Computed properties of Ta2NbW3 (Cmmm)

The starting structure is that of W (Im-3m), with 1/6 of the W replaced by Nb and 1/3 of the W replaced by Ta in one ordered arrangement.

We optimised the atoms and lattice with plane-wave r2SCAN in VASP, keeping the symmetry. For comparison we relaxed it with PBEsol (VASP) and the machine-learned potential PET-OMAD-S.

Computing times, on virtual CPUs of a shared server
Method | k-points | One run
r2SCAN (VASP) | 15×15×3 | not given
r2SCAN (GPAW) | 15×15×3 | 3.5 min on 8 CPUs
PBEsol (VASP) | 15×15×3 | not given
PET-OMAD-S | n/a | under 1 s on 1 CPU
One run is the wall time to compute the 6-atom cell from scratch, at fixed geometry with those k-points, plus any analysis of its bands, orbitals and charges, which differs between methods.

The density of states is a broadened average over interpolated bands, and can be 20% or more from the value at the Fermi level itself.

Formation energy (eV/atom): r2SCAN gives −0.054, PBEsol gives −0.064, PET-OMAD-S gives −0.039
Volume per atom (Å³): r2SCAN gives 16.82, PBEsol gives 16.48, PET-OMAD-S gives 16.52
Bulk modulus (GPa): PET-OMAD-S gives 227
Density of states at E_F (states/eV per atom): r2SCAN gives 0.74, PBEsol gives 0.70

It has no band gap in r2SCAN, and the states at the Fermi level are mainly W d and Ta d.

At 0 K, PET-OMAD-S finds no imaginary vibration in a supercell of 24 atoms.

The crystal is orthorhombic (Cmmm). Its primitive cell in extended XYZ format, in Å:
6
Lattice="-2.8082 -0.0001 0 0.9559 -2.6405 0 0 0 13.6065" pbc="T T T"
Nb -0.926 -1.32 6.803
Ta -0.926 -1.32 2.265
Ta -0.926 -1.32 11.341
W 0 0 0
W 0 0 4.528
W 0 0 9.079